Relaxed structures: SnSi3C4

In SnSi3C4, a fraction x of the Sn atoms was replaced by Ge. Every composition used one cell of 16 atoms with 2 of these sites, and the atoms and the lattice relaxed.

GeSi3C4 (R3m), relaxed in PBE (GPAW):
{"group": "R3m", "cell": {"a": 3.144, "c": 30.822}, "sites": [["C", "3a", 0, 0, 0.0006], ["C", "3a", 0, 0, 0.2526], ["C", "3a", 0, 0, 0.4976], ["C", "3a", 0, 0, 0.7493], ["Ge", "3a", 0, 0, 0.5628], ["Si", "3a", 0, 0, 0.0624], ["Si", "3a", 0, 0, 0.3138], ["Si", "3a", 0, 0, 0.8111]]}
